Relaxed structures: CoNi3Si8

One point defect at a time was put into CoNi3Si8: Si vacancy (next to 4 Ni); Ni vacancy (site 1 of 2). The perfect cell has 24 atoms. Its lattice was held, and the atoms relaxed.

A neutral Si vacancy (next to 4 Ni) in CoNi3Si8 (Pmmm), 24-atom cell, relaxed in PBEsol (VASP):
{"group": "Fmm2", "cell": {"a": 7.587, "b": 15.166, "c": 10.679}, "sites": [["Co", "8b", 0.25, 0.25, 0.2479], ["Ni", "8c", 0, 0.125, 0.4991], ["Ni", "8c", 0, 0.1252, 0.0018], ["Ni", "8d", 0.2493, 0, 0.251], ["Si", "4a", 0, 0, 0.1239], ["Si", "4a", 0, 0, 0.3749], ["Si", "4a", 0, 0, 0.6296], ["Si", "8c", 0, 0.2493, 0.6267], ["Si", "8c", 0, 0.2499, 0.3725], ["Si", "16e", 0.2465, 0.1257, 0.874], ["Si", "16e", 0.2489, 0.1252, 0.6258]]}

A neutral Ni vacancy (site 1 of 2) in CoNi3Si8 (Pmmm), 24-atom cell, relaxed in PBEsol (VASP):
{"group": "Fmmm", "cell": {"a": 7.587, "b": 10.679, "c": 15.166}, "sites": [["Co", "8i", 0, 0, 0.2445], ["Ni", "4b", 0, 0, 0.5], ["Ni", "16j", 0.25, 0.25, 0.1222], ["Si", "16k", 0.25, 0.125, 0.25], ["Si", "16m", 0, 0.1215, 0.1199], ["Si", "16m", 0, 0.1234, 0.3722], ["Si", "16o", 0.235, 0.1161, 0]]}
